Crystal record: RbAgTiO3 (C2/c)

This crystal was built from RbNaTiO3 (C2/c) by replacing Na by Ag.

Structure relaxed by PBEsol in the program VASP. Also run on that structure: the hybrid HSE03 (VASP).

Computing times, on virtual CPUs of a shared AMD EPYC server
Method | k-points | One run
PBEsol (VASP) | 5×5×5 | 3.5 min on 2 CPUs
HSE03 (VASP) | 3×3×3 | 8.5 min on 12 CPUs
One run is the wall time to compute the 12-atom cell from scratch, at fixed geometry with those k-points, plus any analysis of its bands, orbitals and charges, which differs between methods.

A machine-learned potential finds that this structure, once disturbed, distorts and gains at least 14 meV per atom.

The crystal is monoclinic, C2/c (No. 15), with a = 6.387 Å, b = 11.074 Å, c = 5.552 Å, β = 99.9°. Its sites are O 8f (0.191, 0.0209, 0.066), 4e (0, 0.2130, 3/4); Ag 4e (0, 0.5573, 1/4); Ti 4e (0, 0.0555, 3/4); Rb 4e (0, 0.2581, 1/4). Ti has 5 O at 1.74 to 1.99 Å.

Property | PBEsol | HSE03
Band gap (eV) | 1.79 | 3.09
Formation energy (eV/atom) | −2.021 | n/a
Volume per atom (Å³) | 16.12 | n/a
Harmonic-mean electron mass (m_e) | 0.662 | n/a
Long-wavelength refractive index | 2.11 | n/a

In PBEsol the gap is direct; the valence edge is mainly Ag d and O p; the conduction edge is mainly Ti d and Ag s.

At 0 K, PBEsol finds it unstable, with imaginary vibration at the zone centre (down to 34i cm⁻¹).